Relaxed structures: NbVO5

The amount of N in NbVO5 was varied, by putting it in place of one O atom (site 5 of 5) in cells of 28 and 14 atoms. In each cell the atoms and the lattice relaxed.

N substituting for O (site 5 of 5) in NbVO5 (Cc), 5% N, spin-polarized, relaxed in PBE (VASP):
28
Lattice="6.2136 -2.42 0.0124 -1.3447 4.8401 5.4515 -1.3614 -4.8827 5.4854" pbc="T T T"
O 5.807 -3.029 1.369
Nb 1.367 -1.173 1.434
O 3.252 -2.18 2.03
O 0.749 -2.721 2.604
O 4.137 0.287 2.762
O 1.787 -0.416 3.459
O 5.158 -1.807 4.048
Nb 0.667 -3.68 4.154
V 3.347 -1.26 4.185
Nb 0.707 1.134 4.206
O 2.569 2.187 4.706
O 2.583 -2.698 4.757
O 0.083 -2.128 5.293
O 0.076 2.683 5.359
O 3.447 -5.164 5.541
O 3.478 -0.315 5.512
O 1.069 -4.506 6.183
O 1.134 0.366 6.201
O 4.435 -3.066 6.847
V 2.666 -3.667 6.917
Nb 0.008 -1.196 6.874
V 2.705 1.215 6.939
O 1.83 -2.223 7.483
N -0.531 -2.749 8.067
O 2.809 0.271 8.267
O 0.419 -0.372 8.918
O 3.77 -1.854 9.552
V 2.003 -1.256 9.649

N substituting for O (site 5 of 5) in NbVO5 (Cc), 10% N, spin-polarized, relaxed in PBE (VASP):
14
Lattice="0.0216 4.8761 -0.0312 1.3603 0.0408 -5.5072 -6.2307 -2.4658 0.0193" pbc="T T T"
O -0.03 2.172 -5.465
O -2.374 2.847 -4.804
O 0.947 4.27 -4.156
Nb -3.492 1.273 -4.094
V -0.813 3.664 -4.057
O -1.672 0.241 -3.475
N -4.038 -0.292 -2.91
O -0.699 2.739 -2.724
O -3.058 2.069 -2.035
O 0.288 0.652 -1.452
Nb -4.183 -1.274 -1.274
V -1.521 1.204 -1.302
O -2.282 -0.239 -0.749
O -4.785 0.297 -0.157
